Relaxed structures: B6PBi3Sb2

A uniaxial stress strained B6PBi3Sb2 along [1-100]. Positive strain is tensile. Indices refer to the conventional cell of the ordered crystal (P3m1). The atoms and the rest of the lattice relaxed, so that the only stress is the imposed one.

B6PBi3Sb2 (P3m1), relaxed in vdW-DF2 (VASP):
{"group": "P3m1", "cell": {"a": 3.832, "c": 18.753}, "sites": [["B", "1a", 0, 0, 0.1249], ["B", "1a", 0, 0, 0.6333], ["B", "1b", "1/3", "2/3", 0.303], ["B", "1b", "1/3", "2/3", 0.7703], ["B", "1c", "2/3", "1/3", 0.4679], ["B", "1c", "2/3", "1/3", 0.9481], ["Bi", "1a", 0, 0, 0.9944], ["Bi", "1b", "1/3", "2/3", 0.171], ["Bi", "1c", "2/3", "1/3", 0.8184], ["P", "1b", "1/3", "2/3", 0.6666], ["Sb", "1a", 0, 0, 0.509], ["Sb", "1c", "2/3", "1/3", 0.3431]]}

B6PBi3Sb2 (P3m1), relaxed in HSE06 (VASP):
{"group": "P3m1", "cell": {"a": 3.702, "c": 18.146}, "sites": [["B", "1a", 0, 0, 0.1244], ["B", "1a", 0, 0, 0.6336], ["B", "1b", "1/3", "2/3", 0.301], ["B", "1b", "1/3", "2/3", 0.7728], ["B", "1c", "2/3", "1/3", 0.4669], ["B", "1c", "2/3", "1/3", 0.9489], ["Bi", "1a", 0, 0, 0.995], ["Bi", "1b", "1/3", "2/3", 0.1705], ["Bi", "1c", "2/3", "1/3", 0.8199], ["P", "1b", "1/3", "2/3", 0.6667], ["Sb", "1a", 0, 0, 0.5083], ["Sb", "1c", "2/3", "1/3", 0.3419]]}

B6PBi3Sb2 (P3m1), +0.8% uniaxial strain along [1-100], relaxed in r2SCAN (VASP):
{"group": "Cm", "cell": {"a": 6.503, "b": 3.718, "c": 18.23, "beta": 90.1}, "sites": [["B", "2a", 0.001, 0, 0.3663], ["B", "2a", 0.1656, 0.5, 0.2278], ["B", "2a", 0.1666, 0.5, 0.6985], ["B", "2a", 0.3325, 0, 0.0513], ["B", "2a", 0.3334, 0, 0.5328], ["B", "2a", 0.4995, 0.5, 0.8754], ["Bi", "2a", 0.0002, 0, 0.0051], ["Bi", "2a", 0.1671, 0.5, 0.8295], ["Bi", "2a", 0.3332, 0, 0.1805], ["P", "2a", 0.1663, 0.5, 0.3334], ["Sb", "2a", 0.0007, 0, 0.4916], ["Sb", "2a", 0.3339, 0, 0.6579]]}

B6PBi3Sb2 (P3m1), +0.8% uniaxial strain along [1-100], relaxed in PBEsol (VASP):
{"group": "Cm", "cell": {"a": 6.468, "b": 3.697, "c": 18.136, "beta": 90.12}, "sites": [["B", "2a", 0.0008, 0, 0.3658], ["B", "2a", 0.1658, 0.5, 0.2278], ["B", "2a", 0.1665, 0.5, 0.6986], ["B", "2a", 0.3325, 0, 0.0515], ["B", "2a", 0.3333, 0, 0.5327], ["B", "2a", 0.4995, 0.5, 0.8756], ["Bi", "2a", 0.0003, 0, 0.0051], ["Bi", "2a", 0.1672, 0.5, 0.8293], ["Bi", "2a", 0.3334, 0, 0.1805], ["P", "2a", 0.1664, 0.5, 0.3339], ["Sb", "2a", 0.0006, 0, 0.4914], ["Sb", "2a", 0.3338, 0, 0.6578]]}

B6PBi3Sb2 (P3m1), +0.8% uniaxial strain along [1-100], relaxed in vdW-DF2 (VASP):
{"group": "Cm", "cell": {"a": 6.691, "b": 3.824, "c": 18.741, "beta": 90.08}, "sites": [["B", "2a", 0.0015, 0, 0.3667], ["B", "2a", 0.1654, 0.5, 0.2296], ["B", "2a", 0.1668, 0.5, 0.697], ["B", "2a", 0.3323, 0, 0.0518], ["B", "2a", 0.3337, 0, 0.532], ["B", "2a", 0.4995, 0.5, 0.8751], ["Bi", "2a", 0.0001, 0, 0.0056], ["Bi", "2a", 0.1672, 0.5, 0.8291], ["Bi", "2a", 0.333, 0, 0.1817], ["P", "2a", 0.1659, 0.5, 0.3334], ["Sb", "2a", 0.0008, 0, 0.491], ["Sb", "2a", 0.3339, 0, 0.657]]}

B6PBi3Sb2 (P3m1), +0.8% uniaxial strain along [1-100], relaxed in HSE06 (VASP):
{"group": "Cm", "cell": {"a": 6.464, "b": 3.696, "c": 18.129, "beta": 90.1}, "sites": [["B", "2a", 0.0005, 0, 0.3664], ["B", "2a", 0.1661, 0.5, 0.227], ["B", "2a", 0.1664, 0.5, 0.6989], ["B", "2a", 0.3327, 0, 0.051], ["B", "2a", 0.3333, 0, 0.5331], ["B", "2a", 0.4996, 0.5, 0.8755], ["Bi", "2a", 0.0002, 0, 0.005], ["Bi", "2a", 0.1671, 0.5, 0.8297], ["Bi", "2a", 0.3336, 0, 0.1801], ["P", "2a", 0.1662, 0.5, 0.3333], ["Sb", "2a", 0.0006, 0, 0.4918], ["Sb", "2a", 0.3337, 0, 0.6582]]}

B6PBi3Sb2 (P3m1), +1.6% uniaxial strain along [1-100], relaxed in r2SCAN (VASP):
{"group": "Cm", "cell": {"a": 6.555, "b": 3.712, "c": 18.214, "beta": 90.19}, "sites": [["B", "2a", 0.0019, 0, 0.3663], ["B", "2a", 0.1649, 0.5, 0.2277], ["B", "2a", 0.1664, 0.5, 0.6984], ["B", "2a", 0.3317, 0, 0.0513], ["B", "2a", 0.3335, 0, 0.5327], ["B", "2a", 0.4991, 0.5, 0.8754], ["Bi", "2a", 0.0003, 0, 0.0052], ["Bi", "2a", 0.1676, 0.5, 0.8295], ["Bi", "2a", 0.3333, 0, 0.1806], ["P", "2a", 0.1658, 0.5, 0.3335], ["Sb", "2a", 0.0012, 0, 0.4916], ["Sb", "2a", 0.3343, 0, 0.6579]]}

B6PBi3Sb2 (P3m1), +1.6% uniaxial strain along [1-100], relaxed in PBEsol (VASP):
{"group": "Cm", "cell": {"a": 6.52, "b": 3.69, "c": 18.12, "beta": 90.22}, "sites": [["B", "2a", 0.0015, 0, 0.3658], ["B", "2a", 0.1651, 0.5, 0.2277], ["B", "2a", 0.1662, 0.5, 0.6986], ["B", "2a", 0.3317, 0, 0.0514], ["B", "2a", 0.3332, 0, 0.5326], ["B", "2a", 0.499, 0.5, 0.8755], ["Bi", "2a", 0.0006, 0, 0.0051], ["Bi", "2a", 0.1676, 0.5, 0.8294], ["Bi", "2a", 0.3336, 0, 0.1806], ["P", "2a", 0.166, 0.5, 0.3339], ["Sb", "2a", 0.0012, 0, 0.4914], ["Sb", "2a", 0.3343, 0, 0.6579]]}

B6PBi3Sb2 (P3m1), +1.6% uniaxial strain along [1-100], relaxed in vdW-DF2 (VASP):
{"group": "Cm", "cell": {"a": 6.744, "b": 3.818, "c": 18.728, "beta": 90.13}, "sites": [["B", "2a", 0.0032, 0, 0.3668], ["B", "2a", 0.1642, 0.5, 0.2295], ["B", "2a", 0.1669, 0.5, 0.697], ["B", "2a", 0.3313, 0, 0.0518], ["B", "2a", 0.3341, 0, 0.532], ["B", "2a", 0.4991, 0.5, 0.875], ["Bi", "2a", 0.1675, 0.5, 0.8292], ["Bi", "2a", 0.3326, 0, 0.1817], ["Bi", "2a", 0.4999, 0.5, 0.0057], ["P", "2a", 0.165, 0.5, 0.3334], ["Sb", "2a", 0.0016, 0, 0.4911], ["Sb", "2a", 0.3345, 0, 0.657]]}

B6PBi3Sb2 (P3m1), +1.6% uniaxial strain along [1-100], relaxed in HSE06 (VASP):
{"group": "Cm", "cell": {"a": 6.515, "b": 3.69, "c": 18.114, "beta": 90.18}, "sites": [["B", "2a", 0.0014, 0, 0.3665], ["B", "2a", 0.1653, 0.5, 0.2269], ["B", "2a", 0.1663, 0.5, 0.6989], ["B", "2a", 0.3321, 0, 0.0508], ["B", "2a", 0.3334, 0, 0.533], ["B", "2a", 0.4993, 0.5, 0.8753], ["Bi", "2a", 0.0002, 0, 0.0051], ["Bi", "2a", 0.1674, 0.5, 0.8298], ["Bi", "2a", 0.3334, 0, 0.1801], ["P", "2a", 0.1659, 0.5, 0.3332], ["Sb", "2a", 0.0012, 0, 0.492], ["Sb", "2a", 0.3341, 0, 0.6583]]}

B6PBi3Sb2 (P3m1), +2.4% uniaxial strain along [1-100], relaxed in r2SCAN (VASP):
{"group": "Cm", "cell": {"a": 6.607, "b": 3.706, "c": 18.198, "beta": 90.27}, "sites": [["B", "2a", 0.0031, 0, 0.3662], ["B", "2a", 0.1642, 0.5, 0.2276], ["B", "2a", 0.1663, 0.5, 0.6983], ["B", "2a", 0.331, 0, 0.0512], ["B", "2a", 0.3336, 0, 0.5326], ["B", "2a", 0.4987, 0.5, 0.8753], ["Bi", "2a", 0.0004, 0, 0.0053], ["Bi", "2a", 0.1679, 0.5, 0.8296], ["Bi", "2a", 0.3332, 0, 0.1807], ["P", "2a", 0.1651, 0.5, 0.3335], ["Sb", "2a", 0.0018, 0, 0.4916], ["Sb", "2a", 0.3346, 0, 0.658]]}

B6PBi3Sb2 (P3m1), +2.4% uniaxial strain along [1-100], relaxed in PBEsol (VASP):
{"group": "Cm", "cell": {"a": 6.571, "b": 3.684, "c": 18.102, "beta": 90.32}, "sites": [["B", "2a", 0.0025, 0, 0.3658], ["B", "2a", 0.1644, 0.5, 0.2275], ["B", "2a", 0.1661, 0.5, 0.6985], ["B", "2a", 0.3311, 0, 0.0513], ["B", "2a", 0.3332, 0, 0.5326], ["B", "2a", 0.4986, 0.5, 0.8754], ["Bi", "2a", 0.0006, 0, 0.0052], ["Bi", "2a", 0.168, 0.5, 0.8295], ["Bi", "2a", 0.3336, 0, 0.1807], ["P", "2a", 0.1655, 0.5, 0.3339], ["Sb", "2a", 0.0017, 0, 0.4916], ["Sb", "2a", 0.3347, 0, 0.658]]}

B6PBi3Sb2 (P3m1), +2.4% uniaxial strain along [1-100], relaxed in vdW-DF2 (VASP):
{"group": "Cm", "cell": {"a": 6.797, "b": 3.811, "c": 18.714, "beta": 90.17}, "sites": [["B", "2a", 0.0053, 0, 0.3668], ["B", "2a", 0.1631, 0.5, 0.2294], ["B", "2a", 0.1671, 0.5, 0.697], ["B", "2a", 0.3303, 0, 0.0517], ["B", "2a", 0.3347, 0, 0.532], ["B", "2a", 0.4987, 0.5, 0.8749], ["Bi", "2a", 0.1678, 0.5, 0.8292], ["Bi", "2a", 0.3319, 0, 0.1817], ["Bi", "2a", 0.4996, 0.5, 0.0057], ["P", "2a", 0.1639, 0.5, 0.3333], ["Sb", "2a", 0.0025, 0, 0.4912], ["Sb", "2a", 0.3351, 0, 0.6571]]}

B6PBi3Sb2 (P3m1), +2.4% uniaxial strain along [1-100], relaxed in HSE06 (VASP):
{"group": "Cm", "cell": {"a": 6.566, "b": 3.685, "c": 18.099, "beta": 90.26}, "sites": [["B", "2a", 0.0027, 0, 0.3667], ["B", "2a", 0.1643, 0.5, 0.2266], ["B", "2a", 0.1663, 0.5, 0.6989], ["B", "2a", 0.3314, 0, 0.0506], ["B", "2a", 0.3336, 0, 0.533], ["B", "2a", 0.499, 0.5, 0.8752], ["Bi", "2a", 0.0001, 0, 0.0052], ["Bi", "2a", 0.1677, 0.5, 0.8299], ["Bi", "2a", 0.3329, 0, 0.1801], ["P", "2a", 0.1655, 0.5, 0.3331], ["Sb", "2a", 0.0019, 0, 0.4922], ["Sb", "2a", 0.3346, 0, 0.6585]]}

B6PBi3Sb2 (P3m1), +2.4% uniaxial strain along [1-100], other dimensions held, relaxed in r2SCAN (VASP):
{"group": "Cm", "cell": {"a": 6.606, "b": 3.725, "c": 18.246, "beta": 90.0}, "sites": [["B", "2a", 0.0027, 0, 0.3663], ["B", "2a", 0.1648, 0.5, 0.2276], ["B", "2a", 0.166, 0.5, 0.6983], ["B", "2a", 0.3314, 0, 0.0512], ["B", "2a", 0.3334, 0, 0.5326], ["B", "2a", 0.4987, 0.5, 0.8753], ["Bi", "2a", 0.0006, 0, 0.0053], ["Bi", "2a", 0.1677, 0.5, 0.8296], ["Bi", "2a", 0.3337, 0, 0.1808], ["P", "2a", 0.1653, 0.5, 0.3334], ["Sb", "2a", 0.0015, 0, 0.4916], ["Sb", "2a", 0.3342, 0, 0.6579]]}

B6PBi3Sb2 (P3m1), +2.4% uniaxial strain along [1-100], other dimensions held, relaxed in PBEsol (VASP):
{"group": "Cm", "cell": {"a": 6.571, "b": 3.705, "c": 18.152, "beta": 90.0}, "sites": [["B", "2a", 0.0022, 0, 0.3659], ["B", "2a", 0.1651, 0.5, 0.2275], ["B", "2a", 0.1658, 0.5, 0.6985], ["B", "2a", 0.3315, 0, 0.0513], ["B", "2a", 0.3331, 0, 0.5326], ["B", "2a", 0.4985, 0.5, 0.8754], ["Bi", "2a", 0.0008, 0, 0.0053], ["Bi", "2a", 0.1677, 0.5, 0.8296], ["Bi", "2a", 0.3341, 0, 0.1807], ["P", "2a", 0.1656, 0.5, 0.3338], ["Sb", "2a", 0.0015, 0, 0.4916], ["Sb", "2a", 0.3342, 0, 0.658]]}

B6PBi3Sb2 (P3m1), +2.4% uniaxial strain along [1-100], other dimensions held, relaxed in vdW-DF2 (VASP):
{"group": "Cm", "cell": {"a": 6.797, "b": 3.832, "c": 18.754, "beta": 90.0}, "sites": [["B", "2a", 0.0046, 0, 0.3669], ["B", "2a", 0.1637, 0.5, 0.2294], ["B", "2a", 0.1669, 0.5, 0.6969], ["B", "2a", 0.3307, 0, 0.0517], ["B", "2a", 0.3345, 0, 0.5319], ["B", "2a", 0.4988, 0.5, 0.8749], ["Bi", "2a", 0.1676, 0.5, 0.8293], ["Bi", "2a", 0.3324, 0, 0.1818], ["Bi", "2a", 0.4998, 0.5, 0.0058], ["P", "2a", 0.1643, 0.5, 0.3333], ["Sb", "2a", 0.0022, 0, 0.4912], ["Sb", "2a", 0.3347, 0, 0.657]]}

B6PBi3Sb2 (P3m1), +2.4% uniaxial strain along [1-100], other dimensions held, relaxed in HSE06 (VASP):
{"group": "Cm", "cell": {"a": 6.566, "b": 3.702, "c": 18.144, "beta": 90.0}, "sites": [["B", "2a", 0.0024, 0, 0.3667], ["B", "2a", 0.165, 0.5, 0.2267], ["B", "2a", 0.166, 0.5, 0.6988], ["B", "2a", 0.3317, 0, 0.0506], ["B", "2a", 0.3335, 0, 0.533], ["B", "2a", 0.4989, 0.5, 0.8752], ["Bi", "2a", 0.0002, 0, 0.0052], ["Bi", "2a", 0.1675, 0.5, 0.8299], ["Bi", "2a", 0.3333, 0, 0.1802], ["P", "2a", 0.1655, 0.5, 0.333], ["Sb", "2a", 0.0017, 0, 0.4922], ["Sb", "2a", 0.3343, 0, 0.6584]]}
